Relaxed structures: Hg2GeO4

One point defect at a time was put into Hg2GeO4: Hg-on-Ge antisite; O interstitial. The perfect cell has 28 atoms. Its lattice was held, and the atoms relaxed.

Hg2GeO4 (Fddd), relaxed in PBE+D3(BJ) (Quantum ESPRESSO):
{"group": "Fddd", "origin": 2, "cell": {"a": 6.748, "b": 10.963, "c": 11.538}, "sites": [["Ge", "8b", 0.125, 0.125, 0.625], ["Hg", "16f", 0.125, 0.3025, 0.125], ["O", "32h", 0.0192, 0.2715, 0.9589]]}

A neutral Hg-on-Ge antisite in Hg2GeO4 (Fddd), 28-atom cell, spin-polarized, relaxed in PBE+D3(BJ) (Quantum ESPRESSO):
{"group": "C222", "cell": {"a": 10.963, "b": 11.538, "c": 6.748}, "sites": [["Ge", "2b", 0, 0.5, 0], ["Ge", "4k", 0.25, 0.25, 0.7317], ["Hg", "2d", 0, 0, 0.5], ["Hg", "4e", 0.1701, 0, 0], ["Hg", "4f", 0.1701, 0.5, 0.5], ["Hg", "8l", 0.0924, 0.25, 0.2325], ["O", "8l", 0.104, 0.4203, 0.1467], ["O", "8l", 0.1367, 0.081, 0.2958], ["O", "8l", 0.1426, 0.3303, 0.5904], ["O", "8l", 0.1441, 0.1652, 0.8699]]}

A neutral O interstitial in Hg2GeO4 (Fddd), 28-atom cell, relaxed in PBE+D3(BJ) (Quantum ESPRESSO):
29
Lattice="-6.7479 0 0 0 -5.4815 -5.7688 0 -5.4815 5.7688" pbc="T T T"
Ge -3.327 -5.513 -5.734
O -5.735 -6.818 -4.177
O -0.824 -3.982 -3.656
Ge -4.956 -7.992 -3.121
Hg -1.639 -6.357 -2.867
Ge -1.822 -2.756 -2.856
Hg -5.028 -4.631 -2.822
O -4.077 -6.996 -1.97
O -2.778 -3.892 -1.89
O -4.24 -1.154 -1.004
O -2.34 -9.857 -0.922
O -1.02 -6.65 -0.933
O -5.84 -4.337 -0.929
Hg -3.419 -7.532 -0.06
Hg -6.73 -1.9 -0.123
Ge -0.047 -5.511 0.018
Hg -3.369 -3.591 0.035
Hg -0.001 -9.285 0.282
O -5.79 -6.633 0.977
O -1.054 -4.396 0.963
O -2.351 -1.195 0.983
O -4.177 -9.809 1.058
O -2.73 -7.136 1.871
O -4.039 -3.851 1.962
Hg -5.028 -6.312 2.869
Hg -1.754 -4.755 2.89
O -6.427 -3.288 3.335
O -0.837 -7.07 3.805
O -5.759 -4.181 4.319
